Relaxed structures: Hf2TaSiO8

In Hf2TaSiO8 at 1.5 GPa, every Ta atom was replaced by Ge, Nb or Ru. Each began in the structure of Hf2TaSiO8, and the atoms and the lattice relaxed at 1.5 GPa within its symmetry.

Hf2TaSiO8 (P-4m2), at 1.5 GPa, relaxed in PBE (VASP):
{"group": "P-4m2", "cell": {"a": 3.504, "c": 10.464}, "sites": [["Hf", "2e", 0, 0, 0.2417], ["O", "2g", 0, 0.5, 0.0789], ["O", "2g", 0, 0.5, 0.3466], ["O", "2g", 0, 0.5, 0.5883], ["O", "2g", 0, 0.5, 0.8431], ["Si", "1b", 0.5, 0.5, 0], ["Ta", "1c", 0.5, 0.5, 0.5]]}

Hf2GeSiO8 (P-4m2), at 1.5 GPa, relaxed in PBE (VASP):
{"group": "P-4m2", "cell": {"a": 3.389, "c": 10.926}, "sites": [["Ge", "1c", 0.5, 0.5, 0.5], ["Hf", "2e", 0, 0, 0.2475], ["O", "2g", 0, 0.5, 0.0686], ["O", "2g", 0, 0.5, 0.3379], ["O", "2g", 0, 0.5, 0.5788], ["O", "2g", 0, 0.5, 0.8423], ["Si", "1b", 0.5, 0.5, 0]]}

Hf2NbSiO8 (P-4m2), at 1.5 GPa, relaxed in PBE (VASP):
{"group": "P-4m2", "cell": {"a": 3.488, "c": 10.51}, "sites": [["Hf", "2e", 0, 0, 0.2443], ["Nb", "1c", 0.5, 0.5, 0.5], ["O", "2g", 0, 0.5, 0.0765], ["O", "2g", 0, 0.5, 0.3446], ["O", "2g", 0, 0.5, 0.589], ["O", "2g", 0, 0.5, 0.8431], ["Si", "1b", 0.5, 0.5, 0]]}

Hf2RuSiO8 (P-4m2), at 1.5 GPa, relaxed in PBE (VASP):
{"group": "P-4m2", "cell": {"a": 3.437, "c": 10.301}, "sites": [["Hf", "2e", 0, 0, 0.2529], ["O", "2g", 0, 0.5, 0.0802], ["O", "2g", 0, 0.5, 0.3612], ["O", "2g", 0, 0.5, 0.6041], ["O", "2g", 0, 0.5, 0.8473], ["Ru", "1c", 0.5, 0.5, 0.5], ["Si", "1b", 0.5, 0.5, 0]]}
